Relaxed structures: Ga4Al2N5P

In Ga4Al2N5P, every Ga atom was replaced by B or In. Each began in the structure of Ga4Al2N5P, and the atoms and the lattice relaxed within its symmetry.

B4Al2N5P (P3m1), unstable to distortion according to a learned potential, relaxed in r2SCAN:
{"group": "P3m1", "cell": {"a": 2.668, "c": 16.725}, "sites": [["Al", "1c", "2/3", "1/3", 0.412], ["Al", "1c", "2/3", "1/3", 0.8759], ["B", "1b", "1/3", "2/3", 0.015], ["B", "1b", "1/3", "2/3", 0.2658], ["B", "1b", "1/3", "2/3", 0.7321], ["B", "1c", "2/3", "1/3", 0.1403], ["N", "1b", "1/3", "2/3", 0.1715], ["N", "1b", "1/3", "2/3", 0.9231], ["N", "1c", "2/3", "1/3", 0.0465], ["N", "1c", "2/3", "1/3", 0.2963], ["N", "1c", "2/3", "1/3", 0.7617], ["P", "1b", "1/3", "2/3", 0.6097]]}

B4Al2N5P (P3m1), unstable to distortion according to a learned potential, relaxed in LDA:
{"group": "P3m1", "cell": {"a": 2.642, "c": 16.36}, "sites": [["Al", "1c", "2/3", "1/3", 0.4183], ["Al", "1c", "2/3", "1/3", 0.8731], ["B", "1b", "1/3", "2/3", 0.0155], ["B", "1b", "1/3", "2/3", 0.2699], ["B", "1b", "1/3", "2/3", 0.7274], ["B", "1c", "2/3", "1/3", 0.1426], ["N", "1b", "1/3", "2/3", 0.174], ["N", "1b", "1/3", "2/3", 0.9222], ["N", "1c", "2/3", "1/3", 0.0472], ["N", "1c", "2/3", "1/3", 0.3004], ["N", "1c", "2/3", "1/3", 0.7566], ["P", "1b", "1/3", "2/3", 0.6028]]}

In4Al2N5P (P3m1), relaxed in LDA:
{"group": "P3m1", "cell": {"a": 3.473, "c": 17.076}, "sites": [["Al", "1c", "2/3", "1/3", 0.4811], ["Al", "1c", "2/3", "1/3", 0.8398], ["In", "1b", "1/3", "2/3", 0.329], ["In", "1b", "1/3", "2/3", 0.6889], ["In", "1b", "1/3", "2/3", 0.9947], ["In", "1c", "2/3", "1/3", 0.1619], ["N", "1b", "1/3", "2/3", 0.2045], ["N", "1b", "1/3", "2/3", 0.8678], ["N", "1c", "2/3", "1/3", 0.0369], ["N", "1c", "2/3", "1/3", 0.3724], ["N", "1c", "2/3", "1/3", 0.731], ["P", "1b", "1/3", "2/3", 0.542]]}

In4Al2N5P (P3m1), held on the lattice of Ga4Al2N5P, relaxed in r2SCAN:
{"group": "P3m1", "cell": {"a": 3.26, "c": 16.17}, "sites": [["Al", "1c", "2/3", "1/3", 0.4824], ["Al", "1c", "2/3", "1/3", 0.8407], ["In", "1b", "1/3", "2/3", 0.3295], ["In", "1b", "1/3", "2/3", 0.687], ["In", "1b", "1/3", "2/3", 0.9921], ["In", "1c", "2/3", "1/3", 0.1609], ["N", "1b", "1/3", "2/3", 0.2053], ["N", "1b", "1/3", "2/3", 0.8655], ["N", "1c", "2/3", "1/3", 0.0365], ["N", "1c", "2/3", "1/3", 0.3739], ["N", "1c", "2/3", "1/3", 0.7318], ["P", "1b", "1/3", "2/3", 0.5444]]}

In4Al2N5P (P3m1), held on the lattice of Ga4Al2N5P, relaxed in LDA:
{"group": "P3m1", "cell": {"a": 3.223, "c": 16.075}, "sites": [["Al", "1c", "2/3", "1/3", 0.4819], ["Al", "1c", "2/3", "1/3", 0.8415], ["In", "1b", "1/3", "2/3", 0.3285], ["In", "1b", "1/3", "2/3", 0.6876], ["In", "1b", "1/3", "2/3", 0.9918], ["In", "1c", "2/3", "1/3", 0.1602], ["N", "1b", "1/3", "2/3", 0.205], ["N", "1b", "1/3", "2/3", 0.8655], ["N", "1c", "2/3", "1/3", 0.0363], ["N", "1c", "2/3", "1/3", 0.3736], ["N", "1c", "2/3", "1/3", 0.7323], ["P", "1b", "1/3", "2/3", 0.5458]]}
